Relaxed structures: WReS3Se

In WReS3Se, every Re atom was replaced by Sn or Ta. Each began in the structure of WReS3Se, and the atoms and the lattice relaxed within its symmetry.

WTaS3Se (P3m1), held on the lattice of WReS3Se, relaxed in PBE+D3(BJ) (VASP):
{"group": "P3m1", "cell": {"a": 3.217, "c": 12.051}, "sites": [["S", "1b", "1/3", "2/3", 0.3845], ["S", "1c", "2/3", "1/3", 0.6157], ["S", "1c", "2/3", "1/3", 0.88], ["Se", "1b", "1/3", "2/3", 0.1147], ["Ta", "1b", "1/3", "2/3", 0.7477], ["W", "1c", "2/3", "1/3", 0.2574]]}
